Relaxed structures: Nb3MoRu2

The outermost plane of Ru on both faces of a (010) film of Nb3MoRu2 was replaced by Ni, Rh or Ir. The film has 12 atoms in its cell. They relaxed, at the in-plane lattice that an earlier step gave it.

A (010) film of Nb3MoRu2, about 13 Å thick ({110} on the underlying cubic axes), relaxed in PBEsol:
12
Lattice="3.1708 0 0 0 4.445 0 0 0 24.2235" pbc="T T F"
Nb 0 0 6.524
Ru 1.585 2.222 6.696
Nb 0 2.222 8.744
Mo 1.585 0 8.773
Nb 0 0 10.976
Ru 1.585 2.222 11.031
Ru 1.585 0 13.192
Nb 0 2.222 13.247
Nb 0 0 15.479
Mo 1.585 2.222 15.451
Ru 1.585 0 17.528
Nb 0 2.222 17.7

A (010) film of Nb3MoRu2, about 13 Å thick ({110} on the underlying cubic axes), relaxed in r2SCAN:
12
Lattice="3.1708 0 0 0 4.445 0 0 0 24.2235" pbc="T T F"
Nb 0 0 6.424
Ru 1.585 2.222 6.627
Mo 1.585 0 8.729
Nb 0 2.222 8.693
Nb 0 0 10.959
Ru 1.585 2.222 11.016
Ru 1.585 0 13.207
Nb 0 2.222 13.264
Nb 0 0 15.531
Mo 1.585 2.222 15.494
Ru 1.585 0 17.596
Nb 0 2.222 17.8

A (010) film of Nb3MoRu2, about 13 Å thick ({110} on the underlying cubic axes), with Ni for the outermost Ru, relaxed in PBEsol:
12
Lattice="3.1708 0 0 0 4.445 0 0 0 24.1767" pbc="T T F"
Nb 0 0 6.584
Ni 1.585 2.222 6.779
Mo 1.585 0 8.715
Nb 0 2.222 8.735
Nb 0 0 10.937
Ru 1.585 2.222 11.018
Ru 1.585 0 13.158
Nb 0 2.222 13.239
Nb 0 0 15.442
Mo 1.585 2.222 15.462
Ni 1.585 0 17.398
Nb 0 2.222 17.593

A (010) film of Nb3MoRu2, about 13 Å thick ({110} on the underlying cubic axes), with Ni for the outermost Ru, relaxed in r2SCAN:
12
Lattice="3.1708 0 0 0 4.445 0 0 0 24.1767" pbc="T T F"
Nb 0 0 6.499
Ni 1.585 2.222 6.711
Mo 1.585 0 8.67
Nb 0 2.222 8.685
Nb 0 0 10.92
Ru 1.585 2.222 11.004
Ru 1.585 0 13.173
Nb 0 2.222 13.257
Nb 0 0 15.492
Mo 1.585 2.222 15.507
Ni 1.585 0 17.465
Nb 0 2.222 17.677

A (010) film of Nb3MoRu2, about 13 Å thick ({110} on the underlying cubic axes), with Rh for the outermost Ru, relaxed in PBEsol:
12
Lattice="3.1708 0 0 0 4.445 0 0 0 24.1767" pbc="T T F"
Nb 0 0 6.488
Rh 1.585 2.222 6.635
Mo 1.585 0 8.721
Nb 0 2.222 8.734
Nb 0 0 10.937
Ru 1.585 2.222 11.021
Ru 1.585 0 13.155
Nb 0 2.222 13.24
Nb 0 0 15.443
Mo 1.585 2.222 15.456
Rh 1.585 0 17.541
Nb 0 2.222 17.688

A (010) film of Nb3MoRu2, about 13 Å thick ({110} on the underlying cubic axes), with Rh for the outermost Ru, relaxed in r2SCAN:
12
Lattice="3.1708 0 0 0 4.445 0 0 0 24.1767" pbc="T T F"
Nb 0 0 6.396
Rh 1.585 2.222 6.566
Mo 1.585 0 8.676
Nb 0 2.222 8.684
Nb 0 0 10.919
Ru 1.585 2.222 11.005
Ru 1.585 0 13.172
Nb 0 2.222 13.258
Nb 0 0 15.493
Mo 1.585 2.222 15.501
Rh 1.585 0 17.61
Nb 0 2.222 17.781

A (010) film of Nb3MoRu2, about 13 Å thick ({110} on the underlying cubic axes), with Ir for the outermost Ru, relaxed in PBEsol:
12
Lattice="3.1708 0 0 0 4.445 0 0 0 24.1767" pbc="T T F"
Nb 0 0 6.44
Ir 1.585 2.222 6.636
Mo 1.585 0 8.725
Nb 0 2.222 8.736
Nb 0 0 10.941
Ru 1.585 2.222 11.016
Ru 1.585 0 13.161
Nb 0 2.222 13.236
Nb 0 0 15.441
Mo 1.585 2.222 15.452
Ir 1.585 0 17.54
Nb 0 2.222 17.737

A (010) film of Nb3MoRu2, about 13 Å thick ({110} on the underlying cubic axes), with Ir for the outermost Ru, relaxed in r2SCAN:
12
Lattice="3.1708 0 0 0 4.445 0 0 0 24.1767" pbc="T T F"
Nb 0 0 6.352
Ir 1.585 2.222 6.572
Mo 1.585 0 8.682
Nb 0 2.222 8.688
Nb 0 0 10.925
Ru 1.585 2.222 11
Ru 1.585 0 13.177
Nb 0 2.222 13.252
Nb 0 0 15.488
Mo 1.585 2.222 15.495
Ir 1.585 0 17.604
Nb 0 2.222 17.825
